Cs2Rh2NiS4 (Fmmm)

The starting structure is a calculated one from the Open Quantum Materials Database.

The geometry is from PBEsol (our DFT code, 420 eV cutoff) under symmetry constraints. Single-point runs followed with the hybrid HSE03 (our DFT code). Values from the machine-learned potential MACE-MPA-0 and r2SCAN (our DFT code) follow a separate relaxation.

Computing times, on virtual CPUs of a shared AMD EPYC server
Method | k-points | One run
PBEsol (our DFT code) | 7×7×7 | 96 s on 1 CPU
r2SCAN (our DFT code) | 7×7×7 | 62 s on 2 CPUs
HSE03 (our DFT code) | 4×4×4 | 62 s on 4 CPUs
HSE06 (our DFT code) | 7×7×7 | 93 s on 16 CPUs
HSE06 (VASP) | 4×4×4 | not given
MACE-MPA-0 | n/a | under 1 s on 1 CPU
PBEsol+DMFT (w2dynamics) | 8×8×8 | not given
One run is the wall time to compute the 9-atom cell from scratch, at fixed geometry with those k-points, plus any analysis of its bands, orbitals and charges, which differs between methods. DMFT's k-points and times are for primitive cells, which can have fewer atoms, and one run covers its bands and all the iterations of its loop.

The formation energy's elemental references include the S8 molecule. HSE03 is the screened hybrid HSE with about the range that was first printed for it, which is shorter than HSE06's. The density of states is a broadened average over interpolated bands, and can be 20% or more from the value at the Fermi level itself. The spins were started parallel, and another order may lie lower.

data_Cs2Rh2NiS4
_symmetry_space_group_name_H-M 'Fmmm'
_symmetry_Int_Tables_number 69
_cell_length_a 5.834
_cell_length_b 10.232
_cell_length_c 14.811
_cell_angle_alpha 90
_cell_angle_beta 90
_cell_angle_gamma 90
loop_
_atom_site_label
_atom_site_fract_x
_atom_site_fract_y
_atom_site_fract_z
S1 0 0.1554 0.1017
Ni1 0 0 0
Rh1 0.25 0.25 0
Cs1 0 0 0.3401

At 0 K, PBEsol finds it unstable, with imaginary vibration at the zone centre (down to 116i cm⁻¹), though r2SCAN finds no imaginary vibration at the zone centre.

Property | Method and value
Formation energy (eV/atom) | PBEsol gives −0.750, MACE-MPA-0 gives −0.711
Spin moment per atom (μB) | PBEsol gives 0.05, r2SCAN gives 0.22, HSE03 gives 0.22
Volume per atom (Å³) | PBEsol gives 24.56, MACE-MPA-0 gives 27.51
Bulk modulus (GPa) | PBEsol gives 24
Density of states at E_F (states/eV per atom) | PBEsol gives 0.75
Shear modulus (GPa) | PBEsol gives 10
Debye temperature from elasticity (K) | PBEsol gives 160
Highest phonon at Γ (cm⁻¹) | PBEsol gives 391, MACE-MPA-0 gives 355

It has no band gap in PBEsol, and the states at the Fermi level are mainly Rh d and S p. Dynamical mean-field theory (PBEsol+DMFT in w2dynamics; U = 8.5 eV and J = 0.93 eV on Ni d; U = 4.5 eV and J = 0.67 eV on Rh d; a static U of 3 eV on S p) describes the paramagnet at 600 K. Such results depend on U and J, and some true Mott insulators stay metals. The paramagnet is a Fermi liquid. It has a mass enhancement of 1.3 and no large unscreened d moment.